Crystal record: Zn7S5Se2 (I-4m2)

This crystal was derived from Cd7S5Se2 (I-4m2; itself made from CdS by substitution) by replacing Cd by Zn.

Structure relaxed by PBEsol in the program Quantum ESPRESSO. Also run on that structure: PBEsol+U (VASP; U = 7.5 eV on Zn d). Relaxed separately: the machine-learned potential PET-MAD-S 1.6+D3(BJ).

Computing times, on virtual CPUs of a shared server
Method | k-points | One run
PBEsol (Quantum ESPRESSO) | 6×6×6 | 3.7 min on 8 CPUs
PBEsol+U (VASP) | 6×6×6 | not given
r2SCAN (VASP) | 6×6×6 | not given
PET-MAD-S 1.6+D3(BJ) | n/a | under 1 s on 1 CPU
One run is the wall time to compute the 14-atom cell from scratch, at fixed geometry with those k-points, plus any analysis of its bands, orbitals and charges, which differs between methods.

The formation energy's elemental references include the S8 molecule.

data_Zn7S5Se2
_symmetry_space_group_name_H-M 'I-4m2'
_symmetry_Int_Tables_number 119
_cell_length_a 3.844
_cell_length_b 3.844
_cell_length_c 37.989
_cell_angle_alpha 90
_cell_angle_beta 90
_cell_angle_gamma 90
loop_
_atom_site_label
_atom_site_fract_x
_atom_site_fract_y
_atom_site_fract_z
S1 0 0.5 0.0346
S2 0.5 0 0.1038
S3 0.5 0 0.25
Se1 0 0.5 0.1769
Zn1 0 0 0.3617
Zn2 0 0 0.0691
Zn3 0 0 0.5
Zn4 0 0 0.2154

At 0 K, local-orbital PBE+D3 in the program SIESTA finds no imaginary vibration at the zone centre.

Property | PBEsol | PBEsol+U | PET-MAD-S 1.6+D3(BJ)
Band gap (eV) | 1.72 | 2.15 | n/a
Formation energy (eV/atom) | −0.771 | n/a | −0.995
Volume per atom (Å³) | 20.05 | n/a | 20.12
Bulk modulus (GPa) | n/a | n/a | 73
Harmonic-mean electron mass (m_e) | 0.145 | 0.168 | n/a
Harmonic-mean hole mass (m_e) | 0.35 | 0.42 | n/a

In PBEsol the gap is direct; the valence edge is mainly Se p and S p; the conduction edge is mainly Zn s and S s.